Relaxed structures: CdZn3Si2O8

In CdZn3Si2O8, one Si atom in 4 was replaced by Ge or Sn. All runs used one cell of 28 atoms, in which the atoms and the lattice relaxed.

CdZn3Si2O8 (Imm2), relaxed in r2SCAN (VASP):
{"group": "Imm2", "cell": {"a": 5.672, "b": 5.907, "c": 8.654}, "sites": [["Cd", "2a", 0, 0, 0.5074], ["O", "4c", 0.2334, 0.5, 0.1763], ["O", "4c", 0.2414, 0, 0.0807], ["O", "4d", 0, 0.2107, 0.8739], ["O", "4d", 0, 0.3002, 0.3739], ["Si", "4c", 0.248, 0.5, 0.3754], ["Zn", "2b", 0, 0.5, 0.7324], ["Zn", "4d", 0, 0.2505, 0.125]]}

CdZn3Si2O8 (Imm2), relaxed in PBEsol (VASP):
{"group": "Imm2", "cell": {"a": 5.684, "b": 5.902, "c": 8.651}, "sites": [["Cd", "2a", 0, 0, 0.508], ["O", "4c", 0.2329, 0.5, 0.1752], ["O", "4c", 0.2413, 0, 0.0815], ["O", "4d", 0, 0.2113, 0.8736], ["O", "4d", 0, 0.2992, 0.3739], ["Si", "4c", 0.2483, 0.5, 0.3754], ["Zn", "2b", 0, 0.5, 0.7326], ["Zn", "4d", 0, 0.2501, 0.125]]}

Ge substituting for Si in CdZn3Si2O8 (Imm2), 1 in 4, relaxed in r2SCAN (VASP):
28
Lattice="0 5.7414 -0.0003 5.9343 0 0 0 0.0004 -8.6622" pbc="T T T"
Ge 0 1.435 -7.581
O 1.22 2.935 -7.556
O 4.714 2.935 -7.556
Si 0 4.29 -7.579
O 1.285 5.682 -7.573
O 4.65 5.682 -7.573
Zn 2.967 5.73 -6.325
O 0 1.565 -5.752
O 0 4.219 -5.85
Zn 1.486 2.888 -5.398
Zn 4.448 2.888 -5.398
O 2.967 1.487 -5.029
O 2.967 4.256 -5.021
Cd 0 5.716 -4.373
Si 2.967 1.42 -3.255
Si 2.967 4.32 -3.253
O 1.726 2.878 -3.236
O 4.208 2.878 -3.236
O 1.79 5.74 -3.243
O 4.144 5.74 -3.243
Zn 0 2.888 -2.045
O 2.967 1.33 -1.53
O 2.967 4.409 -1.534
Zn 1.488 5.726 -1.1
Zn 4.447 5.726 -1.1
O 0 1.365 -0.804
O 0 4.35 -0.704
Cd 2.967 2.874 -0.1

Ge substituting for Si in CdZn3Si2O8 (Imm2), 1 in 4, relaxed in PBEsol (VASP):
28
Lattice="0 5.756 -0.0003 5.9252 0 0 0 0.0005 -8.6598" pbc="T T T"
Ge 0 1.44 -7.581
O 1.226 2.945 -7.554
O 4.7 2.945 -7.554
Si 0 4.305 -7.577
O 1.288 5.694 -7.57
O 4.637 5.694 -7.57
Zn 2.963 5.742 -6.317
O 0 4.227 -5.839
O 0 1.574 -5.745
Zn 1.485 2.898 -5.397
Zn 4.44 2.898 -5.397
O 2.963 1.493 -5.035
O 2.963 4.264 -5.026
Cd 0 5.735 -4.381
Si 2.963 1.426 -3.255
Si 2.963 4.328 -3.252
O 1.719 2.884 -3.232
O 4.206 2.884 -3.232
O 1.781 5.754 -3.243
O 4.144 5.754 -3.243
Zn 0 2.897 -2.039
O 2.963 1.328 -1.521
O 2.963 4.422 -1.525
Zn 1.483 5.738 -1.1
Zn 4.442 5.738 -1.1
O 0 1.366 -0.81
O 0 4.363 -0.711
Cd 2.963 2.879 -0.108

Sn substituting for Si in CdZn3Si2O8 (Imm2), 1 in 4, relaxed in r2SCAN (VASP):
28
Lattice="0 5.8631 -0.0023 5.9727 0 0 0 0.0034 -8.672" pbc="T T T"
Sn 0 1.453 -7.592
Si 0 4.378 -7.584
O 1.341 5.723 -7.59
O 4.631 5.723 -7.59
O 1.27 3.084 -7.549
O 4.702 3.084 -7.549
Zn 2.986 5.825 -6.294
O 0 4.333 -5.849
O 0 1.673 -5.59
Zn 1.495 2.989 -5.364
Zn 4.478 2.989 -5.364
O 2.986 1.521 -5.031
O 2.986 4.339 -5.015
Cd 0 5.831 -4.356
Si 2.986 1.436 -3.265
Si 2.986 4.406 -3.257
O 1.814 5.852 -3.259
O 4.158 5.852 -3.259
O 1.75 2.956 -3.231
O 4.222 2.956 -3.231
Zn 0 2.961 -2.083
O 2.986 1.344 -1.539
O 2.986 4.514 -1.544
Zn 1.493 5.817 -1.146
Zn 4.479 5.817 -1.146
O 0 1.351 -0.973
O 0 4.432 -0.712
Cd 2.986 2.943 -0.151

Sn substituting for Si in CdZn3Si2O8 (Imm2), 1 in 4, relaxed in PBEsol (VASP):
28
Lattice="0 5.8734 -0.0029 5.9615 0 0 0 0.0044 -8.6726" pbc="T T T"
Sn 0 1.459 -7.593
Si 0 4.391 -7.585
O 1.344 5.73 -7.59
O 4.617 5.73 -7.59
O 1.278 3.093 -7.548
O 4.684 3.093 -7.548
Zn 2.981 5.834 -6.296
O 0 4.335 -5.84
O 0 1.678 -5.586
Zn 1.495 2.992 -5.367
Zn 4.466 2.992 -5.367
O 2.981 1.525 -5.04
O 2.981 4.346 -5.023
Cd 0 5.842 -4.367
Si 2.981 1.445 -3.265
Si 2.981 4.415 -3.257
O 1.804 5.863 -3.259
O 4.157 5.863 -3.259
O 1.744 2.959 -3.229
O 4.217 2.959 -3.229
Zn 0 2.968 -2.082
O 2.981 1.345 -1.528
O 2.981 4.525 -1.535
Zn 1.489 5.829 -1.145
Zn 4.472 5.829 -1.145
O 0 1.354 -0.978
O 0 4.442 -0.719
Cd 2.981 2.948 -0.158
